Computed properties of YAlO3 (Imma)

The starting structure is that of LaAlO3 (Imma), with La replaced by Y.

Structure relaxed by PBE in the program VASP. Also run on that structure: the hybrid PBE0@PBE (GPAW). Relaxed separately: the machine-learned potential SevenNet-l3i5+D3(BJ).

Computing times, on virtual CPUs of a shared server
Method | k-points | One run
PBE (VASP) | 7×7×7 | not given
r2SCAN (VASP) | 7×7×7 | not given
PBE0@PBE (GPAW) | 4×4×4 | 5.2 min on 4 CPUs
SevenNet-l3i5+D3(BJ) | n/a | 1.1 s on 1 CPU
One run is the wall time to compute the 10-atom cell from scratch, at fixed geometry with those k-points, plus any analysis of its bands, orbitals and charges, which differs between methods.

The crystal is orthorhombic (Imma). Its primitive cell in JSON:
{"lattice_angstrom": [[-2.6243, 3.7506, 2.639], [2.6243, -3.7506, 2.639], [2.6243, 3.7506, -2.639]], "species": ["O", "O", "O", "O", "O", "O", "Al", "Al", "Y", "Y"], "fractional": [[0.8007, 0.5, 0.8007], [0.8007, 0.0, 0.3007], [0.1993, 0.5, 0.1993], [0.1993, 0.0, 0.6993], [0.3418, 0.5918, 0.75], [0.6582, 0.4082, 0.25], [0.5, 0.5, 0.0], [0.0, 0.5, 0.5], [0.7651, 0.0151, 0.75], [0.2349, 0.9849, 0.25]]}

At 0 K, SevenNet-l3i5+D3(BJ) finds it unstable, with imaginary vibration in a supercell of 80 atoms (down to 120i cm⁻¹).

Band gap (eV): PBE gives 4.39, PBE0@PBE gives 6.98
Formation energy (eV/atom): PBE gives −3.311, SevenNet-l3i5+D3(BJ) gives −3.402
Volume per atom (Å³): PBE gives 10.39, SevenNet-l3i5+D3(BJ) gives 10.23
Bulk modulus (GPa): SevenNet-l3i5+D3(BJ) gives 194

In PBE the gap is direct; the valence edge is mainly O p; the conduction edge is mainly Y d.

A sample of this composition has been made, with a cell that fits Pnma (quoted by Hernández-Rodríguez et al., 2017).